Magnetic moments of Gd2RuAg3 (P63/mmc)

The starting structure is that of DyRu2 (P63/mmc), with Dy replaced by Gd, and the Ru on one of its sites replaced by Ag.

VASP relaxed the atoms and the lattice in PBE+U, with PBE PAW potentials (Ru_pv, Ag, Gd), a 520 eV cutoff, Gaussian smearing of 0.1 eV, U = 6 eV on Gd f and 6×6×3 k-points along the computed cell's own vectors. The spins are collinear and spin–orbit coupling is left out, so no moment has an orbital part. An atom's moment is the part within a sphere round it, so the atoms' moments needn't add up to the cell's. In a test, a search of spin orders like the one below ended with antiparallel spins for three in four known antiferromagnets, and with parallel ones for seven in eight ferromagnets.

Computing times, on virtual CPUs of a shared Intel Xeon server
Method | k-points | Work | Runs | Total CPU time
PBE+U (VASP) | 6×6×3 | 1 cell of 12 atoms, relaxed | 5 | 25 h
A total includes any relaxation, mostly from another method's geometry, and further runs for band edges, spin states, other properties or references, whose cells and meshes can differ.

The PBE+U formation energy is against the pure elements, each relaxed by the same method, and has no fitted corrections. In a test on known compounds, such values lay typically 0.05 eV per atom from measured enthalpies, and over 0.18 in one case of ten. It doesn't show whether the crystal is stable against other compounds.

Property | Method and value
Net spin moment of the 12-atom cell | PBE+U gives 29.26 μB
Formation energy | PBE+U gives −0.103 eV/atom
Volume | PBE+U gives 20.85 Å³ per atom

In PBE+U the state given has antiparallel spins that don't cancel, and no gap or one of under 0.1 eV. Its spins started with sizes of 7 μB on Gd. The crystal was first relaxed from a start with parallel spins, and two other patterns of signs were then tried at that geometry. The first state is the one given. The nearest other had antiparallel spins that cancel, and lay 4 meV per atom of Gd above it. So small a difference leaves the true order open. The relaxation kept the symmetry of the atoms and their starting spins. Any distortions of under 0.02 Å were then averaged out.

The crystal is hexagonal (P63/mmc). Its 12-atom cell in POSCAR format:
Gd2RuAg3
1.0
5.4771 0 0
-2.7385 4.7433 0
0 0 9.6307
Ru Ag Gd
2 6 4
Direct
0 0 0.5
0 0 0
0.8337 0.1663 0.25
0.8337 0.6674 0.25
0.3326 0.1663 0.25
0.1663 0.8337 0.75
0.1663 0.3326 0.75
0.6674 0.8337 0.75
0.3333 0.6667 0.4432
0.6667 0.3333 0.5568
0.6667 0.3333 0.9432
0.3333 0.6667 0.0568

Spin moments in μB, in the same order of atoms:
PBE+U: −0.36 −0.36 0.01 0.01 0.01 0.01 0.01 0.01 7.00 7.00 7.00 7.00